Relaxed structures: Ba3NbFe2O9

The amount of La in Ba3NbFe2O9 was varied, by putting it in place of one Ba atom (site 2 of 2) in cells of 45 and 30 atoms. In each cell the atoms and the lattice relaxed.

La substituting for Ba (site 2 of 2) in Ba3NbFe2O9 (P-3m1), 11.1% La, spin-polarized, relaxed in PBEsol:
{"group": "R3", "cell": {"a": 9.665, "c": 20.604}, "sites": [["Ba", "3a", 0, 0, 0.2245], ["Ba", "3a", 0, 0, 0.8908], ["Ba", "9b", 0.0002, 0.3329, 0.7748], ["Ba", "9b", 0.0021, 0.6682, 0.0003], ["Fe", "3a", 0, 0, 0.0503], ["Fe", "3a", 0, 0, 0.3846], ["Fe", "3a", 0, 0, 0.717], ["Fe", "9b", 0.0003, 0.3316, 0.6136], ["La", "3a", 0, 0, 0.558], ["Nb", "9b", 0, 0.667, 0.1669], ["O", "9b", 0, 0.4986, 0.557], ["O", "9b", 0.0005, 0.165, 0.6621], ["O", "9b", 0.0019, 0.1725, 0.3321], ["O", "9b", 0.0032, 0.8333, 0.1122], ["O", "9b", 0.009, 0.5015, 0.2239], ["O", "9b", 0.1623, 0.1618, 0.4483], ["O", "9b", 0.163, 0.4938, 0.6648], ["O", "9b", 0.1662, 0.6694, 0.445], ["O", "9b", 0.1679, 0.3421, 0.224]]}

La substituting for Ba (site 2 of 2) in Ba3NbFe2O9 (P-3m1), 11.1% La, spin-polarized, relaxed in r2SCAN (doubtful):
{"group": "R3", "cell": {"a": 9.835, "c": 20.939}, "sites": [["Ba", "3a", 0, 0, 0.5579], ["Ba", "3a", 0, 0, 0.8914], ["Ba", "9b", 0.0002, 0.3338, 0.1087], ["Ba", "9b", 0.0016, 0.6678, 0.6667], ["Fe", "3a", 0, 0, 0.0539], ["Fe", "3a", 0, 0, 0.3868], ["Fe", "3a", 0, 0, 0.7191], ["Fe", "9b", 0, 0.3331, 0.2804], ["La", "3a", 0, 0, 0.2291], ["Nb", "9b", 0.0013, 0.6671, 0.8331], ["O", "9b", 0.0003, 0.1603, 0.3293], ["O", "9b", 0.0004, 0.5037, 0.2215], ["O", "9b", 0.0015, 0.1683, 0.9999], ["O", "9b", 0.0034, 0.8328, 0.779], ["O", "9b", 0.0098, 0.5049, 0.8885], ["O", "9b", 0.1631, 0.163, 0.1135], ["O", "9b", 0.1662, 0.6699, 0.1116], ["O", "9b", 0.1671, 0.4982, 0.3331], ["O", "9b", 0.1714, 0.8284, 0.8885]]}

La substituting for Ba (site 2 of 2) in Ba3NbFe2O9 (P-3m1), 16.7% La, spin-polarized, relaxed in PBEsol:
30
Lattice="5.5743 0 -0.0001 -2.7872 4.8276 0.0001 -0.0002 0.0001 13.7278" pbc="T T T"
O 1.372 2.423 0.142
O 4.172 2.424 0.141
O -0.014 4.827 0.142
Fe 2.773 1.615 1.138
La -0.016 3.224 2.17
O 1.403 0.823 2.259
O 4.143 0.826 2.259
O 2.772 3.197 2.259
Nb 5.559 0.006 3.437
O -0.014 1.642 4.489
O -1.386 4.016 4.489
O 1.355 4.016 4.489
Ba 2.772 1.615 4.658
Fe -0.015 3.225 5.841
O 2.772 0.044 6.89
Ba 5.559 0.006 6.887
O 1.411 2.401 6.89
O 4.133 2.401 6.89
Fe 2.772 1.615 7.962
O 1.4 0.823 9.135
O 4.144 0.823 9.135
Ba -0.015 3.225 9.13
O 2.772 3.2 9.135
Nb 5.559 0.006 10.292
O -0.015 1.606 11.452
Ba 2.772 1.616 11.519
O -1.417 4.034 11.452
O 1.387 4.034 11.452
Fe -0.015 3.225 12.679
Ba 5.559 0.006 13.705
